Relaxed structures: IrSnTe4

The Sn and Ir atoms of IrSnTe4 were arranged in different patterns on the sites that they share. All patterns used one cell of 24 atoms with 8 of these sites, and the atoms and the lattice relaxed.

IrSnTe4 (C2/m), relaxed in r2SCAN:
{"group": "C2/m", "cell": {"a": 13.388, "b": 4.094, "c": 7.236, "beta": 119.94}, "sites": [["Ir", "2d", 0, 0.5, 0.5], ["Sn", "2a", 0, 0, 0], ["Te", "4i", 0.121, 0, 0.7562], ["Te", "4i", 0.1355, 0.5, 0.3268]]}

IrSnTe4 (P2/m), P2/m order with 67% unlike pairs, relaxed in r2SCAN:
{"group": "P2/m", "cell": {"a": 5.677, "b": 4.087, "c": 7.27, "beta": 91.76}, "sites": [["Ir", "1f", 0, 0.5, 0.5], ["Sn", "1a", 0, 0, 0], ["Te", "2m", 0.2468, 0, 0.3616], ["Te", "2n", 0.2766, 0.5, 0.8028]]}

IrSnTe4 (P2/m), P2/m order with 67% unlike pairs, relaxed in PBEsol:
{"group": "P2/m", "cell": {"a": 5.364, "b": 4.079, "c": 7.284, "beta": 91.72}, "sites": [["Ir", "1f", 0, 0.5, 0.5], ["Sn", "1a", 0, 0, 0], ["Te", "2m", 0.2583, 0, 0.3622], ["Te", "2n", 0.2911, 0.5, 0.7995]]}

IrSnTe4 (C2), relaxed in PBEsol:
{"group": "C2", "cell": {"a": 14.285, "b": 8.229, "c": 13.027, "beta": 123.08}, "sites": [["Ir", "2a", 0, 0.0012, 0], ["Ir", "2b", 0, 0.2444, 0.5], ["Ir", "4c", 0.2498, 0.4986, 0.4979], ["Sn", "2a", 0, 0.4973, 0], ["Sn", "2b", 0, 0.755, 0.5], ["Sn", "4c", 0.2491, 0.2526, 0.0024], ["Te", "4c", 0.0796, 0.0029, 0.8567], ["Te", "4c", 0.0855, 0.5029, 0.8373], ["Te", "4c", 0.1081, 0.2465, 0.3828], ["Te", "4c", 0.1193, 0.7512, 0.3746], ["Te", "4c", 0.147, 0.2269, 0.145], ["Te", "4c", 0.1474, 0.7737, 0.1412], ["Te", "4c", 0.1522, 0.4755, 0.6216], ["Te", "4c", 0.1559, 0.0203, 0.6306]]}

IrSnTe4 (C2/m), P2/m order with 0% unlike pairs, relaxed in r2SCAN:
{"group": "C2/m", "cell": {"a": 7.1, "b": 4.096, "c": 11.826, "beta": 90.26}, "sites": [["Ir", "2c", 0, 0, 0.5], ["Sn", "2a", 0, 0, 0], ["Te", "4i", 0.1659, 0.5, 0.3938], ["Te", "4i", 0.166, 0.5, 0.8507]]}

IrSnTe4 (C2/m), P2/m order with 0% unlike pairs, relaxed in PBEsol:
{"group": "C2/m", "cell": {"a": 7.054, "b": 4.069, "c": 11.222, "beta": 90.3}, "sites": [["Ir", "2c", 0, 0, 0.5], ["Sn", "2a", 0, 0, 0], ["Te", "4i", 0.1657, 0.5, 0.3878], ["Te", "4i", 0.1661, 0.5, 0.8411]]}
